Relaxed structures: Na2Sb4O11

Biaxial strain was applied to Na2Sb4O11 in the (10-10) plane. Positive strain is tensile. Indices refer to the conventional cell of the ordered crystal (R-3c). The atoms and the rest of the lattice relaxed, so that the only stress is the imposed one.

Na2Sb4O11 (R-3c), relaxed in r2SCAN (VASP):
{"group": "R-3c", "cell": {"a": 6.235, "c": 35.653}, "sites": [["Na", "12c", 0, 0, 0.1679], ["O", "12c", 0, 0, 0.0934], ["O", "18e", 0, 0.2566, 0.25], ["O", "36f", 0.0232, 0.2855, 0.029], ["Sb", "6b", 0, 0, 0], ["Sb", "18e", 0, 0.3593, 0.75]]}

Na2Sb4O11 (R-3c), relaxed in PBEsol (Quantum ESPRESSO):
{"group": "R-3c", "cell": {"a": 6.284, "c": 35.801}, "sites": [["Na", "12c", 0, 0, 0.168], ["O", "12c", 0, 0, 0.0941], ["O", "18e", 0, 0.2586, 0.75], ["O", "36f", 0.0219, 0.2862, 0.5287], ["Sb", "6b", 0, 0, 0], ["Sb", "18e", 0, 0.3599, 0.25]]}

Na2Sb4O11 (R-3c), -1% biaxial strain in the (10-10) plane, relaxed in r2SCAN (VASP):
{"group": "C2/c", "cell": {"a": 10.904, "b": 6.173, "c": 12.325, "beta": 107.34}, "sites": [["Na", "8f", 0.0813, 0.2478, 0.9951], ["O", "4e", 0, 0.4865, 0.25], ["O", "8f", 0.0786, 0.1295, 0.4139], ["O", "8f", 0.1253, 0.123, 0.7484], ["O", "8f", 0.1482, 0.4066, 0.5858], ["O", "8f", 0.1583, 0.2492, 0.2203], ["O", "8f", 0.2323, 0.4735, 0.9136], ["Sb", "4d", 0.25, 0.25, 0.5], ["Sb", "4e", 0, 0.1124, 0.25], ["Sb", "8f", 0.1783, 0.4287, 0.7496]]}

Na2Sb4O11 (R-3c), -1% biaxial strain in the (10-10) plane, relaxed in PBEsol (Quantum ESPRESSO):
{"group": "C2/c", "cell": {"a": 10.984, "b": 6.222, "c": 12.381, "beta": 107.4}, "sites": [["Na", "8f", 0.0811, 0.2485, 0.9949], ["O", "4e", 0, 0.486, 0.25], ["O", "8f", 0.0784, 0.1277, 0.4146], ["O", "8f", 0.1268, 0.1216, 0.7484], ["O", "8f", 0.147, 0.406, 0.5851], ["O", "8f", 0.1574, 0.2494, 0.2184], ["O", "8f", 0.232, 0.4721, 0.9144], ["Sb", "4d", 0.25, 0.25, 0.5], ["Sb", "4e", 0, 0.1126, 0.25], ["Sb", "8f", 0.1787, 0.429, 0.7497]]}

Na2Sb4O11 (R-3c), +1% biaxial strain in the (10-10) plane, relaxed in r2SCAN (VASP):
{"group": "C2/c", "cell": {"a": 10.703, "b": 6.298, "c": 12.511, "beta": 106.39}, "sites": [["Na", "8f", 0.0826, 0.2519, 0.9966], ["O", "4e", 0, 0.4974, 0.75], ["O", "8f", 0.078, 0.1314, 0.4123], ["O", "8f", 0.1313, 0.12, 0.7512], ["O", "8f", 0.1476, 0.4023, 0.588], ["O", "8f", 0.1547, 0.2512, 0.2195], ["O", "8f", 0.233, 0.4782, 0.9126], ["Sb", "4d", 0.25, 0.25, 0.5], ["Sb", "4e", 0, 0.1058, 0.25], ["Sb", "8f", 0.1812, 0.4304, 0.7504]]}

Na2Sb4O11 (R-3c), +1% biaxial strain in the (10-10) plane, relaxed in PBEsol (Quantum ESPRESSO):
{"group": "C2/c", "cell": {"a": 10.791, "b": 6.347, "c": 12.568, "beta": 106.45}, "sites": [["Na", "8f", 0.0827, 0.2517, 0.997], ["O", "4e", 0, 0.4983, 0.25], ["O", "8f", 0.078, 0.1298, 0.413], ["O", "8f", 0.1316, 0.1193, 0.751], ["O", "8f", 0.1463, 0.4022, 0.5873], ["O", "8f", 0.1544, 0.251, 0.2175], ["O", "8f", 0.2325, 0.477, 0.9132], ["Sb", "4d", 0.25, 0.25, 0.5], ["Sb", "4e", 0, 0.1069, 0.25], ["Sb", "8f", 0.1812, 0.4306, 0.7504]]}

Na2Sb4O11 (R-3c), +2% biaxial strain in the (10-10) plane, relaxed in r2SCAN (VASP):
{"group": "C2/c", "cell": {"a": 10.618, "b": 6.36, "c": 12.609, "beta": 105.99}, "sites": [["Na", "8f", 0.0836, 0.2536, 0.999], ["O", "4e", 0, 0.4871, 0.75], ["O", "8f", 0.0779, 0.132, 0.4115], ["O", "8f", 0.1339, 0.1179, 0.7518], ["O", "8f", 0.1475, 0.4003, 0.5891], ["O", "8f", 0.1528, 0.2528, 0.2194], ["O", "8f", 0.2332, 0.48, 0.912], ["Sb", "4d", 0.25, 0.25, 0.5], ["Sb", "4e", 0, 0.1022, 0.25], ["Sb", "8f", 0.1825, 0.4307, 0.7508]]}

Na2Sb4O11 (R-3c), +2% biaxial strain in the (10-10) plane, relaxed in PBEsol (Quantum ESPRESSO):
{"group": "C2/c", "cell": {"a": 10.708, "b": 6.41, "c": 12.665, "beta": 106.03}, "sites": [["Na", "8f", 0.0834, 0.2534, 0.9982], ["O", "4e", 0, 0.4938, 0.75], ["O", "8f", 0.0778, 0.1308, 0.4123], ["O", "8f", 0.1336, 0.1177, 0.7516], ["O", "8f", 0.1462, 0.4004, 0.5884], ["O", "8f", 0.1529, 0.2523, 0.2174], ["O", "8f", 0.2326, 0.4788, 0.9127], ["Sb", "4d", 0.25, 0.25, 0.5], ["Sb", "4e", 0, 0.1042, 0.25], ["Sb", "8f", 0.1824, 0.431, 0.7507]]}

Na2Sb4O11 (R-3c), +2% biaxial strain in the (10-10) plane, other dimensions held, relaxed in r2SCAN (VASP):
{"group": "C2/c", "cell": {"a": 10.8, "b": 6.36, "c": 12.645, "beta": 106.54}, "sites": [["Na", "8f", 0.0837, 0.2526, 0.0006], ["O", "4e", 0, 0.4951, 0.75], ["O", "8f", 0.0786, 0.1332, 0.4115], ["O", "8f", 0.1314, 0.1196, 0.751], ["O", "8f", 0.1491, 0.4017, 0.5887], ["O", "8f", 0.1545, 0.2515, 0.22], ["O", "8f", 0.2334, 0.4803, 0.9118], ["Sb", "4d", 0.25, 0.25, 0.5], ["Sb", "4e", 0, 0.1042, 0.25], ["Sb", "8f", 0.1807, 0.4297, 0.7504]]}

Na2Sb4O11 (R-3c), +2% biaxial strain in the (10-10) plane, other dimensions held, relaxed in PBEsol (Quantum ESPRESSO):
{"group": "C2/c", "cell": {"a": 10.885, "b": 6.41, "c": 12.702, "beta": 106.6}, "sites": [["Na", "8f", 0.0832, 0.2523, 0.9995], ["O", "4e", 0, 0.4998, 0.75], ["O", "8f", 0.0785, 0.1317, 0.4122], ["O", "8f", 0.1318, 0.119, 0.7509], ["O", "8f", 0.1478, 0.4017, 0.588], ["O", "8f", 0.1543, 0.2512, 0.2183], ["O", "8f", 0.233, 0.4789, 0.9125], ["Sb", "4d", 0.25, 0.25, 0.5], ["Sb", "4e", 0, 0.1057, 0.25], ["Sb", "8f", 0.181, 0.4301, 0.7504]]}
